Relaxed structures: NiCuS4

Sheets with different numbers of (010) layers were taken from layered NiCuS4, stacked as in the bulk. Indices refer to the conventional cell of the ordered crystal (C2/c). Each sheet stands free in vacuum, and its atoms and in-plane lattice relaxed.

NiCuS4 (C2/c), relaxed in rVV10:
{"group": "C2/c", "cell": {"a": 12.361, "b": 7.141, "c": 5.491, "beta": 115.18}, "sites": [["Cu", "4e", 0, 0.2824, 0.75], ["Ni", "4d", 0.25, 0.25, 0.5], ["S", "8f", 0.0669, 0.1851, 0.4467], ["S", "8f", 0.1986, 0.3352, 0.069]]}

A sheet of NiCuS4 (C2/c), 1 layer, relaxed in r2SCAN+rVV10:
12
Lattice="10.4324 -0.1641 0 -0.1899 5.2617 0 0 0 14.2191" pbc="T T F"
S 0.778 0.674 5.965
S 9.559 1.793 5.965
Cu -0.142 3.946 6.637
S 6.995 3.164 6.711
S 3.152 4.565 6.711
Ni 7.777 1.192 7.11
Ni 2.561 1.274 7.11
S 1.779 3.246 7.508
S 8.368 4.483 7.508
Cu 5.074 3.864 7.582
S 5.995 0.592 8.254
S 4.343 1.875 8.254

A sheet of NiCuS4 (C2/c), 1 layer, relaxed in rVV10:
12
Lattice="10.5833 -0.1738 0 -0.1964 5.3344 0 0 0 14.2191" pbc="T T F"
S 0.793 0.686 5.925
S 9.692 1.807 5.925
Cu -0.147 4.001 6.614
S 7.097 3.202 6.696
S 3.192 4.626 6.696
Ni 7.888 1.203 7.11
Ni 2.597 1.29 7.11
S 1.805 3.289 7.524
S 8.483 4.539 7.524
Cu 5.144 3.914 7.605
S 6.085 0.599 8.294
S 4.401 1.894 8.294

A sheet of NiCuS4 (C2/c), 2 layers, relaxed in r2SCAN+rVV10:
24
Lattice="10.8486 -0.0567 0 -0.1411 5.4468 0 0 0 17.794" pbc="T T F"
S 0.711 0.666 6.484
S 10.067 2.001 6.484
S 7.506 3.439 6.941
S 3.131 4.674 6.941
S 6.186 0.685 7.128
S 4.592 1.982 7.128
Cu -0.106 4.085 7.273
Cu 5.319 4.057 7.359
Ni 2.584 1.238 7.558
Ni 8.194 1.428 7.558
S 1.957 3.376 8.043
S 8.68 4.738 8.043
S 2.028 0.652 9.751
S 8.75 2.014 9.751
Ni 2.513 3.962 10.236
Ni 8.124 4.152 10.236
Cu 5.389 1.333 10.435
Cu -0.035 1.362 10.521
S 6.115 3.408 10.666
S 4.522 4.705 10.666
S 7.576 0.716 10.853
S 3.202 1.951 10.853
S 0.64 3.389 11.31
S 9.997 4.724 11.31

A sheet of NiCuS4 (C2/c), 2 layers, relaxed in rVV10:
24
Lattice="11.0355 -0.0578 0 -0.1436 5.5366 0 0 0 17.794" pbc="T T F"
S 0.724 0.68 6.446
S 10.24 2.03 6.446
S 7.638 3.496 6.896
S 3.182 4.751 6.896
S 6.293 0.699 7.006
S 4.67 2.012 7.006
Cu -0.108 4.152 7.229
Cu 5.41 4.124 7.267
Ni 2.637 1.267 7.522
Ni 8.326 1.443 7.522
S 2.004 3.435 8.028
S 8.816 4.812 8.028
S 2.076 0.667 9.766
S 8.888 2.044 9.766
Ni 2.565 4.036 10.272
Ni 8.255 4.212 10.272
Cu 5.482 1.355 10.527
Cu -0.036 1.384 10.565
S 6.221 3.467 10.788
S 4.599 4.78 10.788
S 7.71 0.727 10.898
S 3.253 1.983 10.898
S 0.652 3.449 11.348
S 10.168 4.798 11.348
